Relaxed structures: Cu4O2SeS

Biaxial strain was applied to Cu4O2SeS in the (001) plane. Positive strain is tensile. Indices refer to the conventional cell of the ordered crystal (P2). On the tetragonal axes of the simpler crystal in which S and Se aren't told apart, (001) is of the type {001}. The atoms and the rest of the lattice relaxed, so that the only stress is the imposed one.

Cu4O2SeS (P2), relaxed in PBEsol (Quantum ESPRESSO) (doubtful):
{"group": "P2", "cell": {"a": 4.461, "b": 4.45, "c": 5.71, "beta": 91.36}, "sites": [["Cu", "2e", 0.2444, 0.7453, 0.2925], ["Cu", "2e", 0.245, 0.256, 0.7076], ["O", "1b", 0, 0.5062, 0.5], ["O", "1d", 0.5, 0.0057, 0.5], ["S", "1a", 0, 0.4932, 0], ["Se", "1c", 0.5, 0.9922, 0]]}

Cu4O2SeS (P2), -0.75% biaxial strain in the (001) plane, relaxed in PBEsol (Quantum ESPRESSO) (doubtful):
{"group": "P2", "cell": {"a": 4.428, "b": 4.416, "c": 5.741, "beta": 91.31}, "sites": [["Cu", "2e", 0.2444, 0.7454, 0.2923], ["Cu", "2e", 0.2451, 0.256, 0.7078], ["O", "1b", 0, 0.5061, 0.5], ["O", "1d", 0.5, 0.0055, 0.5], ["S", "1a", 0, 0.4933, 0], ["Se", "1c", 0.5, 0.9924, 0]]}

Cu4O2SeS (P2), -1.5% biaxial strain in the (001) plane, relaxed in PBEsol (Quantum ESPRESSO) (doubtful):
{"group": "P2", "cell": {"a": 4.395, "b": 4.383, "c": 5.776, "beta": 90.72}, "sites": [["Cu", "2e", 0.2446, 0.7452, 0.2921], ["Cu", "2e", 0.245, 0.2556, 0.7079], ["O", "1b", 0, 0.5034, 0.5], ["O", "1d", 0.5, 0.003, 0.5], ["S", "1a", 0, 0.4962, 0], ["Se", "1c", 0.5, 0.9958, 0]]}

Cu4O2SeS (P2), -2.25% biaxial strain in the (001) plane, relaxed in PBEsol (Quantum ESPRESSO) (doubtful):
{"group": "P2", "cell": {"a": 4.363, "b": 4.349, "c": 5.815, "beta": 91.35}, "sites": [["Cu", "2e", 0.2444, 0.7456, 0.2919], ["Cu", "2e", 0.2453, 0.2559, 0.7081], ["O", "1b", 0, 0.5064, 0.5], ["O", "1d", 0.5, 0.0057, 0.5], ["S", "1a", 0, 0.4929, 0], ["Se", "1c", 0.5, 0.992, 0]]}

Cu4O2SeS (P2), -2.25% biaxial strain in the (001) plane, other dimensions held, relaxed in PBEsol (Quantum ESPRESSO) (doubtful):
{"group": "P2", "cell": {"a": 4.361, "b": 4.349, "c": 5.709, "beta": 91.44}, "sites": [["Cu", "2e", 0.2444, 0.7456, 0.292], ["Cu", "2e", 0.2452, 0.256, 0.7082], ["O", "1b", 0, 0.5072, 0.5], ["O", "1d", 0.5, 0.0068, 0.5], ["S", "1a", 0, 0.4919, 0], ["Se", "1c", 0.5, 0.9909, 0]]}
